Orthorhombic Ta2CoB2 from first principles

This crystal was modelled from Mo2CoB2 (Immm) by replacing Mo by Ta.

How was it computed?
Structure relaxed by r2SCAN in the program VASP. Also run on that structure: RPA@r2SCAN (VASP). Relaxed separately: PBEsol (GPAW) and the machine-learned potential PET-OMat-S.

Computing times, on virtual CPUs of a shared Intel Xeon server
Method | k-points | One run
r2SCAN (VASP) | 14×14×14 | not given
r2SCAN (GPAW) | 14×14×14 | 5.4 min on 8 CPUs
PBEsol (GPAW) | 14×14×14 | 3.2 min on 8 CPUs
mBEEF (VASP) | 14×14×14 | not given
LAK (VASP) | 14×14×14 | not given
RPA@r2SCAN (VASP) | n/a | not given
PET-OMat-S | n/a | under 1 s on 1 CPU
One run is the wall time to compute the 5-atom cell from scratch, at fixed geometry with those k-points, plus any analysis of its bands, orbitals and charges, which differs between methods. The RPA's time for a cell covers about twenty starts of its program, on the primitive cell and several k-meshes, which count as one run.

The properties listed below are for a state with no moment on Co. The RPA's numerical error is about 5 meV per atom in a crystal with a clear gap and 15 in one without, or at times three times that, so it doesn't resolve smaller differences. Its formation energies count from magnetic elements whose own energies can be 0.1 to 0.2 eV per atom off. The density of states is a broadened average over interpolated bands, and can be 20% or more from the value at the Fermi level itself.

Where are the atoms?
{"space_group": "Immm (No. 71)", "abc_angstrom": [3.234, 4.662, 7.257], "angles": [90, 90, 90], "sites": [["B", "4g", 0, 0.2962, 0], ["Co", "2b", 0.5, 0, 0], ["Ta", "4i", 0, 0, 0.2923]]}

What does the calculation predict?
Property | r2SCAN | PBEsol | RPA@r2SCAN | PET-OMat-S
Formation energy (eV/atom) | −0.682 | −0.747 | −0.687 | −0.664
Volume per atom (Å³) | 10.94 | 10.83 | n/a | 11.10
Bulk modulus (GPa) | n/a | n/a | n/a | 262
Density of states at E_F (states/eV per atom) | 0.52 | 0.54 | n/a | n/a

It has no band gap in r2SCAN, and the states at the Fermi level are mainly Co d and Ta d.

What is known of its stability?
At 0 K, PET-OMat-S finds no imaginary vibration in a supercell of 40 atoms.